Ru3CoCu (P3m1)

Ru3CoCu was built from Ru3CoAg (P3m1; itself made from Pt2Al3 by substitution) by replacing Ag by Cu.

PBEsol: plane-wave DFT (VASP), gave the structure
PET-OMat-S: machine-learned potential, relaxed for itself

Computing times, on virtual CPUs of a shared server
Method | k-points | One run
PBEsol (VASP) | 10×10×7 | 2.7 min on 2 CPUs
PET-OMat-S | n/a | under 1 s on 1 CPU
One run is the wall time to compute the 5-atom cell from scratch, at fixed geometry with those k-points, plus any analysis of its bands, orbitals and charges, which differs between methods.

A machine-learned potential finds that this structure, once disturbed, distorts and gains at least 454 meV per atom. The density of states is a broadened average over interpolated bands, and can be 20% or more from the value at the Fermi level itself. Bulk Ru3CoCu was computed with parallel spins. At its relaxed geometry under PBEsol, the lower of two antiparallel starts ends within 15 meV per magnetic atom, so the true order is left open.

data_Ru3CoCu
_symmetry_space_group_name_H-M 'P3m1'
_symmetry_Int_Tables_number 156
_cell_length_a 3.946
_cell_length_b 3.946
_cell_length_c 5.036
_cell_angle_alpha 90
_cell_angle_beta 90
_cell_angle_gamma 120
loop_
_atom_site_label
_atom_site_fract_x
_atom_site_fract_y
_atom_site_fract_z
Co1 0.3333 0.6667 0.1024
Ru1 0 0 0.0638
Ru2 0.3333 0.6667 0.597
Ru3 0.6667 0.3333 0.3792
Cu1 0.6667 0.3333 0.8575

Property | Method and value
Formation energy (eV/atom) | PBEsol gives 0.668, PET-OMat-S gives 0.633
Spin moment per atom (μB) | PBEsol gives 0.27
Volume per atom (Å³) | PBEsol gives 13.59, PET-OMat-S gives 14.14
Bulk modulus (GPa) | PET-OMat-S gives 195
Density of states at E_F (states/eV per atom) | PBEsol gives 1.32

It has no band gap in PBEsol, and the states at the Fermi level are mainly Ru d and Co d.

At 0 K, PET-OMat-S finds it unstable, with imaginary vibration in a supercell of 40 atoms (down to 53i cm⁻¹). In PBEsol it is unstable against its elements.